Relaxed structures: Hf2ZrTiSi4

In Hf2ZrTiSi4, every Ti atom was replaced by Nb or Ta. Each began in the structure of Hf2ZrTiSi4, and the atoms and the lattice relaxed within its symmetry.

Hf2ZrTiSi4 (Pmm2), unstable to distortion according to a learned potential, relaxed in r2SCAN (VASP):
{"group": "Pmm2", "cell": {"a": 3.756, "b": 7.546, "c": 4.814}, "sites": [["Hf", "1c", 0.5, 0, 0.597], ["Hf", "1d", 0.5, 0.5, 0.4937], ["Si", "2g", 0, 0.2505, 0.6026], ["Si", "2h", 0.5, 0.2651, 0.0046], ["Ti", "1b", 0, 0.5, 0.001], ["Zr", "1a", 0, 0, 0.1]]}

Hf2ZrTiSi4 (Pmm2), unstable to distortion according to a learned potential, relaxed in PBEsol (VASP):
{"group": "Pmm2", "cell": {"a": 3.759, "b": 7.516, "c": 4.712}, "sites": [["Hf", "1c", 0.5, 0, 0.5964], ["Hf", "1d", 0.5, 0.5, 0.4925], ["Si", "2g", 0, 0.2512, 0.5935], ["Si", "2h", 0.5, 0.2635, 0.0143], ["Ti", "1b", 0, 0.5, 0.9998], ["Zr", "1a", 0, 0, 0.1016]]}

Hf2ZrNbSi4 (Pmm2), unstable to distortion according to a learned potential, relaxed in r2SCAN (VASP):
{"group": "Pmm2", "cell": {"a": 3.758, "b": 7.538, "c": 4.882}, "sites": [["Hf", "1c", 0.5, 0, 0.5913], ["Hf", "1d", 0.5, 0.5, 0.5001], ["Nb", "1b", 0, 0.5, 0.0042], ["Si", "2g", 0, 0.2495, 0.6009], ["Si", "2h", 0.5, 0.2587, 0.0058], ["Zr", "1a", 0, 0, 0.097]]}

Hf2ZrNbSi4 (Pmm2), unstable to distortion according to a learned potential, relaxed in PBEsol (VASP):
{"group": "Pmm2", "cell": {"a": 3.769, "b": 7.496, "c": 4.776}, "sites": [["Hf", "1c", 0.5, 0, 0.5876], ["Hf", "1d", 0.5, 0.5, 0.5013], ["Nb", "1b", 0, 0.5, 0.0061], ["Si", "2g", 0, 0.2504, 0.5898], ["Si", "2h", 0.5, 0.2574, 0.0184], ["Zr", "1a", 0, 0, 0.0947]]}

Hf2ZrTaSi4 (Pmm2), unstable to distortion according to a learned potential, relaxed in r2SCAN (VASP):
{"group": "Pmm2", "cell": {"a": 3.761, "b": 7.527, "c": 4.877}, "sites": [["Hf", "1c", 0.5, 0, 0.5902], ["Hf", "1d", 0.5, 0.5, 0.4979], ["Si", "2g", 0, 0.2493, 0.6016], ["Si", "2h", 0.5, 0.2591, 0.0083], ["Ta", "1b", 0, 0.5, 0.0028], ["Zr", "1a", 0, 0, 0.0953]]}

Hf2ZrTaSi4 (Pmm2), unstable to distortion according to a learned potential, relaxed in PBEsol (VASP):
{"group": "Pmm2", "cell": {"a": 3.777, "b": 7.486, "c": 4.768}, "sites": [["Hf", "1c", 0.5, 0, 0.585], ["Hf", "1d", 0.5, 0.5, 0.5013], ["Si", "2g", 0, 0.2503, 0.5892], ["Si", "2h", 0.5, 0.2575, 0.022], ["Ta", "1b", 0, 0.5, 0.0063], ["Zr", "1a", 0, 0, 0.0911]]}
